Relaxed structures: IrCoCu2Al4

One point defect at a time was put into IrCoCu2Al4: Al vacancy (site 3 of 3); Ir vacancy. The perfect cell has 32 atoms. Its lattice was held, and the atoms relaxed.

A neutral Al vacancy (site 3 of 3) in IrCoCu2Al4 (Cmm2), 32-atom cell, relaxed in r2SCAN:
{"group": "Fmm2", "cell": {"a": 10.043, "b": 15.923, "c": 10.211}, "sites": [["Al", "4a", 0, 0, 0.8379], ["Al", "8b", 0.25, 0.25, 0.3335], ["Al", "8c", 0, 0.2482, 0.1621], ["Al", "8d", 0.248, 0, 0.1591], ["Al", "16e", 0.1244, 0.1215, 0.5011], ["Al", "16e", 0.125, 0.1254, 0.0062], ["Co", "4a", 0, 0, 0.0837], ["Co", "4a", 0, 0, 0.5967], ["Co", "8b", 0.25, 0.25, 0.0868], ["Cu", "16e", 0.1226, 0.1199, 0.252], ["Cu", "16e", 0.1257, 0.1255, 0.7469], ["Ir", "8c", 0, 0.2487, 0.4115], ["Ir", "8d", 0.244, 0, 0.9079]]}

A neutral Ir vacancy in IrCoCu2Al4 (Cmm2), 32-atom cell, relaxed in PBEsol:
{"group": "Fmm2", "cell": {"a": 10.038, "b": 15.902, "c": 10.201}, "sites": [["Al", "4a", 0, 0, 0.4067], ["Al", "4a", 0, 0, 0.9203], ["Al", "8b", 0.25, 0.25, 0.4088], ["Al", "8c", 0, 0.2492, 0.0863], ["Al", "8d", 0.248, 0, 0.5903], ["Al", "16e", 0.1248, 0.1249, 0.7545], ["Al", "16e", 0.1248, 0.1212, 0.25], ["Co", "8c", 0, 0.2492, 0.8383], ["Co", "8d", 0.2461, 0, 0.8414], ["Cu", "16e", 0.1246, 0.1249, 0.4967], ["Cu", "16e", 0.1249, 0.1253, 0.9997], ["Ir", "4a", 0, 0, 0.6598], ["Ir", "8b", 0.25, 0.25, 0.1594]]}

A neutral Ir vacancy in IrCoCu2Al4 (Cmm2), 32-atom cell, relaxed in r2SCAN:
{"group": "Fmm2", "cell": {"a": 10.043, "b": 15.923, "c": 10.211}, "sites": [["Al", "4a", 0, 0, 0.4064], ["Al", "4a", 0, 0, 0.9186], ["Al", "8b", 0.25, 0.25, 0.409], ["Al", "8c", 0, 0.2489, 0.0869], ["Al", "8d", 0.2476, 0, 0.5908], ["Al", "16e", 0.1248, 0.1249, 0.7544], ["Al", "16e", 0.1249, 0.1215, 0.2501], ["Co", "8c", 0, 0.2489, 0.8386], ["Co", "8d", 0.2462, 0, 0.8411], ["Cu", "16e", 0.1246, 0.125, 0.4965], ["Cu", "16e", 0.1248, 0.1249, 0.9996], ["Ir", "4a", 0, 0, 0.6601], ["Ir", "8b", 0.25, 0.25, 0.1598]]}
